Trigonal Sn2CdS2Se from first principles

Sn2CdS2Se was derived from Pb2CdS2Se (P3m1; itself made from PbS by substitution) by replacing Pb by Sn.

Method
Structure relaxed by r2SCAN in our DFT code. Relaxed separately: the hybrid HSE06 (our DFT code), PBEsol (our DFT code) and the machine-learned potential PET-MAD-S 1.6.

Computing times, on virtual CPUs of a shared AMD EPYC server
Method | k-points | One run
r2SCAN (our DFT code) | 7×7×3 | 36 s on 1 CPU
r2SCAN (VASP) | 7×7×3 | not given
PBEsol (our DFT code) | 7×7×3 | 18 s on 1 CPU
HSE06 (our DFT code) | 7×7×3 | 99 s on 2 CPUs
HSE12 (our DFT code) | 7×7×3 | 1.9 min on 2 CPUs
PET-MAD-S 1.6 | n/a | under 1 s on 1 CPU
One run is the wall time to compute the 6-atom cell from scratch, at fixed geometry with those k-points, plus any analysis of its bands, orbitals and charges, which differs between methods.

The formation energy's elemental references include the S8 molecule.

Structure
data_Sn2CdS2Se
_symmetry_space_group_name_H-M 'P3m1'
_symmetry_Int_Tables_number 156
_cell_length_a 4.096
_cell_length_b 4.096
_cell_length_c 9.981
_cell_angle_alpha 90
_cell_angle_beta 90
_cell_angle_gamma 120
loop_
_atom_site_label
_atom_site_fract_x
_atom_site_fract_y
_atom_site_fract_z
S1 0.3333 0.6667 0.1563
S2 0.6667 0.3333 0.8159
Se1 0 0 0.5097
Cd1 0.3333 0.6667 0.6832
Sn1 0 0 0.9987
Sn2 0.6667 0.3333 0.3362

Cd has 3 S at 2.71 and 3 Se at 2.93 Å.

Properties
Property | r2SCAN | HSE06 | PBEsol | PET-MAD-S 1.6
Band gap (eV) | 0.23 | 0.53 | 0.02 | n/a
Formation energy (eV/atom) | −0.493 | −0.438 | −0.469 | −0.509
Volume per atom (Å³) | 24.17 | 24.35 | 23.27 | 24.08
Bulk modulus (GPa) | n/a | n/a | 65 | 55
Harmonic-mean hole mass (m_e) | n/a | 0.37 | n/a | n/a
Shear modulus (GPa) | n/a | n/a | 25 | 20

r2SCAN+SOC in our DFT code has no result, as its electronic state failed the program's own checks.

Stability
At 0 K, r2SCAN finds it unstable, with imaginary vibration at the zone centre (down to 50i cm⁻¹), though PBEsol finds no imaginary vibration at the zone centre.